Ag2Ni3In (R-3m)

This crystal was modelled from Mg2Ni3In (R-3m) by replacing Mg by Ag.

How was it computed?
The geometry is from r2SCAN (our DFT code, 500 eV cutoff) under symmetry constraints. Values from PBEsol (our DFT code) follow a separate relaxation.

Computing times, on virtual CPUs of a shared AMD EPYC server
Method | k-points | One run
r2SCAN (our DFT code) | 9×9×9 | 53 s on 1 CPU
PBEsol (our DFT code) | 9×9×9 | 37 s on 1 CPU
mBEEF (VASP) | 9×9×9 | not given
r2SCAN+rVV10 (our DFT code) | 9×9×9 | 37 s on 1 CPU
HSE06 (our DFT code) | 7×7×7 | 54 s on 4 CPUs
One run is the wall time to compute the 6-atom cell from scratch, at fixed geometry with those k-points, plus any analysis of its bands, orbitals and charges, which differs between methods.

The properties listed below are for a state with no moment on Ni. The plasma energy is the unscreened one, from the bands' slopes on the Fermi surface, which was sampled on a fine grid of its own, and not on the k-mesh. It is not the plasmon's energy, which is shifted by transitions between bands. Among metals that have been measured, Drude fits to optical data mostly come within 10% of such values for simple and noble metals. They are up to about 40% lower for transition metals and their compounds, and lower still for strongly correlated ones. The mean over directions is a root mean square. The resistivity is only the part that phonons cause in a perfect, ordered crystal, by the Boltzmann equation with harmonic phonons and no thermal expansion. In tests, half of 74 compounds measured 1.1 to 2 times r2SCAN's value, or 1.2 to 2.1 times PBEsol's, in part from their defects. A quarter measured more, carbides often several times as much, and a few about a third less than was computed. The mean over directions is the inverse of the mean conductivity, and is near a polycrystal's value.

Where are the atoms?
data_Ag2Ni3In
_symmetry_space_group_name_H-M 'R-3m'
_symmetry_Int_Tables_number 166
_cell_length_a 4.865
_cell_length_b 4.865
_cell_length_c 12.813
_cell_angle_alpha 90
_cell_angle_beta 90
_cell_angle_gamma 120
loop_
_atom_site_label
_atom_site_fract_x
_atom_site_fract_y
_atom_site_fract_z
Ag1 0 0 0.3863
Ni1 0 0.5 0.5
In1 0 0 0

What does the calculation predict?
Formation energy (eV/atom): r2SCAN gives 0.146, PBEsol gives 0.109
Volume per atom (Å³): r2SCAN gives 14.59, PBEsol gives 14.29
Resistivity from phonons at 300 K (mean over directions), in μΩ cm: r2SCAN gives 23.2, PBEsol gives 20.9
Drude plasma energy (mean over directions), in eV: r2SCAN gives 4.04, PBEsol gives 3.92

It has no band gap in r2SCAN, and the states at the Fermi level are mainly Ni d. It has none in HSE06 either.

What is known of its stability?
At 0 K, r2SCAN finds no imaginary vibration in a supercell of 48 atoms. In r2SCAN it is unstable against its elements.